Relaxed structures: TaSn2S2Se4

Shear strain was applied to TaSn2S2Se4 between [010] and [100]. The strain is the decrease of the right angle between them, in hundredths of a radian. Indices refer to the conventional cell of the ordered crystal (C2/m). Only the atoms relaxed in the strained cells.

TaSn2S2Se4 (C2/m), relaxed in rev-vdW-DF2 (VASP):
{"group": "C2/m", "cell": {"a": 13.71, "b": 3.66, "c": 8.933, "beta": 101.96}, "sites": [["S", "4i", 0.1917, 0, 0.6361], ["Se", "4i", 0.019, 0.5, 0.2946], ["Se", "4i", 0.1386, 0, 0.0154], ["Sn", "4i", 0.1724, 0, 0.3354], ["Ta", "2b", 0, 0.5, 0]]}

TaSn2S2Se4 (C2/m), +0.75% shear strain between [010] and [100], relaxed in r2SCAN+D3(BJ) (VASP):
{"group": "P-1", "cell": {"a": 3.643, "b": 7.143, "c": 8.94, "alpha": 102.87, "beta": 90.09, "gamma": 104.34}, "sites": [["S", "2i", 0.1977, 0.39, 0.6341], ["Se", "2i", 0.1341, 0.2747, 0.0196], ["Se", "2i", 0.4749, 0.9548, 0.705], ["Sn", "2i", 0.172, 0.3439, 0.336], ["Ta", "1d", 0.5, 0, 0]]}

TaSn2S2Se4 (C2/m), +0.75% shear strain between [010] and [100], relaxed in rev-vdW-DF2 (VASP):
{"group": "P-1", "cell": {"a": 3.66, "b": 7.082, "c": 8.933, "alpha": 101.56, "beta": 90.09, "gamma": 104.54}, "sites": [["S", "2i", 0.1944, 0.3834, 0.6361], ["Se", "2i", 0.1354, 0.2771, 0.0154], ["Se", "2i", 0.4786, 0.9621, 0.7054], ["Sn", "2i", 0.1726, 0.3447, 0.3354], ["Ta", "1d", 0.5, 0, 0]]}

TaSn2S2Se4 (C2/m), +1.5% shear strain between [010] and [100], relaxed in r2SCAN+D3(BJ) (VASP):
{"group": "P-1", "cell": {"a": 3.643, "b": 7.13, "c": 8.94, "alpha": 102.87, "beta": 90.19, "gamma": 103.94}, "sites": [["S", "2i", 0.2005, 0.3899, 0.634], ["Se", "2i", 0.1309, 0.2747, 0.0196], ["Se", "2i", 0.4723, 0.9547, 0.705], ["Sn", "2i", 0.172, 0.3439, 0.3359], ["Ta", "1d", 0.5, 0, 0]]}

TaSn2S2Se4 (C2/m), +1.5% shear strain between [010] and [100], relaxed in rev-vdW-DF2 (VASP):
{"group": "P-1", "cell": {"a": 3.66, "b": 7.068, "c": 8.933, "alpha": 101.56, "beta": 90.18, "gamma": 104.14}, "sites": [["S", "2i", 0.1971, 0.3834, 0.6361], ["Se", "2i", 0.1321, 0.2771, 0.0154], ["Se", "2i", 0.476, 0.9621, 0.7054], ["Sn", "2i", 0.1728, 0.3447, 0.3354], ["Ta", "1d", 0.5, 0, 0]]}

TaSn2S2Se4 (C2/m), +2.25% shear strain between [010] and [100], relaxed in r2SCAN+D3(BJ) (VASP):
{"group": "P-1", "cell": {"a": 3.643, "b": 7.117, "c": 8.94, "alpha": 102.87, "beta": 90.28, "gamma": 103.54}, "sites": [["S", "2i", 0.2032, 0.3899, 0.634], ["Se", "2i", 0.1277, 0.2747, 0.0196], ["Se", "2i", 0.4698, 0.9548, 0.705], ["Sn", "2i", 0.1721, 0.3439, 0.3359], ["Ta", "1d", 0.5, 0, 0]]}

TaSn2S2Se4 (C2/m), +2.25% shear strain between [010] and [100], relaxed in rev-vdW-DF2 (VASP):
{"group": "P-1", "cell": {"a": 3.66, "b": 7.055, "c": 8.933, "alpha": 101.56, "beta": 90.27, "gamma": 103.74}, "sites": [["S", "2i", 0.1998, 0.3834, 0.6361], ["Se", "2i", 0.1288, 0.2771, 0.0154], ["Se", "2i", 0.4736, 0.9622, 0.7054], ["Sn", "2i", 0.1729, 0.3447, 0.3354], ["Ta", "1d", 0.5, 0, 0]]}
